Magnetic moments of Ni3As4O14 (P-1)

The starting structure is that of Cu3P4O14 (P-1), with Cu replaced by Ni, and P replaced by As.

VASP relaxed the atoms and the lattice in PBE+U, with PBE PAW potentials (O, Ni_pv, As), a 520 eV cutoff, Gaussian smearing of 0.05 eV, U = 6.2 eV on Ni d and 5×4×3 k-points along the computed cell's own vectors. r2SCAN was run once at that geometry, with no U, from the same starting spins. The spins are collinear and spin–orbit coupling is left out, so no moment has an orbital part. An atom's moment is the part within a sphere round it, so the atoms' moments needn't add up to the cell's. In a test, such moments on V to Ni lay typically 0.2 to 0.4 μB from measured ordered moments. In a test, a search of spin orders like the one below ended with antiparallel spins for three in four known antiferromagnets, and with parallel ones for seven in eight ferromagnets.

Computing times, on virtual CPUs of a shared server
Method | k-points | Work | Runs | Total CPU time
PBE+U (VASP) | 5×4×3 | 1 cell of 21 atoms, relaxed | 10 | 14 h
r2SCAN (VASP) | 5×4×3 | 1 cell of 21 atoms, fixed geometry | 1 | 1.7 h
A total includes any relaxation, mostly from another method's geometry, and further runs for band edges, spin states, other properties or references, whose cells and meshes can differ.

The atoms moved far, or the cell changed much in shape, as it relaxed. So its bonds may not be those of the starting structure. In a metal, r2SCAN tends to overstate moments. The PBE+U formation energy is against the pure elements, each relaxed by the same method but with no U on Ni. It includes the fitted corrections of Wang et al. (2021) that the Materials Project uses: −0.687 eV for each O and −2.541 eV for each Ni. In a test on known compounds, such values lay typically 0.05 eV per atom from measured enthalpies, and over 0.18 in one case of ten. It doesn't show whether the crystal is stable against other compounds.

Property | Method and value
Net spin moment of the 21-atom cell | PBE+U gives 6.00 μB, r2SCAN gives 8.00 μB
Formation energy | PBE+U gives −1.426 eV/atom
Volume | PBE+U gives 12.55 Å³ per atom

In PBE+U the state given has parallel spins, and no gap or one of under 0.1 eV. Its spins started with sizes of 3 μB on Ni. The crystal was first relaxed from a start with parallel spins, and two other patterns of signs were then tried at that geometry. The first state is the one given. The nearest other had antiparallel spins that don't cancel, with a net moment of 2.00 μB for this cell, and lay 19 meV per atom of Ni above it. An order that wasn't tried may lie lower. The relaxation kept the symmetry of the atoms and their starting spins. Any distortions of under 0.02 Å were then averaged out. r2SCAN reached another spin state than PBE+U did.

The crystal is triclinic, P-1 (No. 2), with a = 5.005 Å, b = 7.477 Å, c = 8.210 Å, α = 112.2°, β = 97.8°, γ = 105.9°. These and the sites are of the conventional cell, and the computed one has 21 atoms.

Element | Site | Position | Spin moment in PBE+U (μB) | Spin moment in r2SCAN (μB)
O | 2i | 0.5596, 0.3592, 0.4842 | 0.38 | 0.42
O | 2i | 0.2586, 0.0275, 0.6017 | 0.00 | 0.11
O | 2i | 0.1002, 0.3781, 0.6513 | −0.02 | 0.14
O | 2i | 0.3134, 0.5850, 0.1467 | 0.00 | 0.02
O | 2i | 0.6131, 0.8358, 0.0087 | −0.06 | 0.13
O | 2i | 0.0351, 0.2627, 0.2368 | 0.01 | 0.11
O | 2i | 0.2107, 0.9491, 0.2042 | −0.03 | 0.13
Ni | 2i | 0.1549, 0.1636, 0.4345 | 1.76 | 1.84
Ni | 1a | 0, 0, 0 | 1.75 | 1.88
As | 2i | 0.1644, 0.5247, 0.3133 | 0.01 | 0.00
As | 2i | 0.5147, 0.1495, 0.8097 | 0.02 | 0.01